Orthorhombic Ti4CoCuAl4 from first principles

Ti4CoCuAl4 was derived from Ti2CoAl2 (Imm2; itself made from Al by substitution) by replacing 50% of the Co by Cu in an ordered pattern.

Structure relaxed by r2SCAN in a DFT program. Relaxed separately: the hybrid HSE06 and PBEsol.

Computing times, on virtual CPUs of a shared AMD EPYC server
Method | k-points | One run
r2SCAN | 8×8×8 | 2.2 min on 1 CPU
PBEsol | 8×8×8 | 91 s on 1 CPU
r2SCAN (second run) | 8×8×8 | 1.7 min on 1 CPU
HSE06 | 8×8×8 | 2.7 min on 16 CPUs
PBEsol+DMFT (w2dynamics) | 10×8×10 | not given
One run is the wall time to compute the 10-atom cell from scratch, at fixed geometry with those k-points, plus any analysis of its bands, orbitals and charges, which differs between methods. DMFT's k-points and times are for primitive cells, which can have fewer atoms, and one run covers its bands and all the iterations of its loop.

The properties listed below are for a state with no moment on Co. HSE06 tends to make a metal's bands too wide and its moments too large, so a GGA is often nearer to measurement. The density of states is a broadened average over interpolated bands, and can be 20% or more from the value at the Fermi level itself.

Method | Formation energy (eV/atom) | Volume per atom (Å³) | Bulk modulus (GPa) | Density of states within 0.4 eV of E_F (states/eV per atom)
r2SCAN | −0.391 | 14.72 | n/a | 0.73
HSE06 | −0.336 | 14.70 | 130 | 0.48
PBEsol | −0.393 | 14.51 | 132 | 0.80

It has no band gap in r2SCAN, and the states at the Fermi level are mainly Ti d. It has none in HSE06 either. The force field EAM disagrees on the bulk modulus, giving 77 GPa. Dynamical mean-field theory (PBEsol+DMFT in w2dynamics; U = 7.3 eV and J = 0.88 eV on Co d; U = 3.7 eV and J = 0.57 eV on Ti d) describes the paramagnet at 600 K. Such results depend on U and J. The paramagnet is a Fermi liquid. It has a mass enhancement of 1.3 and no large unscreened d moment.

At 0 K, r2SCAN finds no imaginary vibration at the zone centre. Its r2SCAN energy of mixing from Ti2CoAl2 and Ti2CuAl2 in the I4mm structure is +15 meV/atom.

The crystal is orthorhombic (Amm2). Its primitive cell in JSON:
{"lattice_angstrom": [[2.8384, 2.8384, 0.0], [2.8405, -2.8405, 0.0], [-1.4192, -1.4192, -9.1291]], "species": ["Al", "Al", "Al", "Al", "Ti", "Ti", "Ti", "Ti", "Cu", "Co"], "fractional": [[0.9958, 0.0, 0.9917], [0.496, 0.5, 0.9919], [0.2143, 0.0, 0.4286], [0.7144, 0.5, 0.4289], [0.3857, 0.0, 0.7713], [0.8869, 0.5, 0.7738], [0.1054, 0.5, 0.2109], [0.608, 0.0, 0.216], [0.2925, 0.5, 0.5849], [0.801, 0.0, 0.602]]}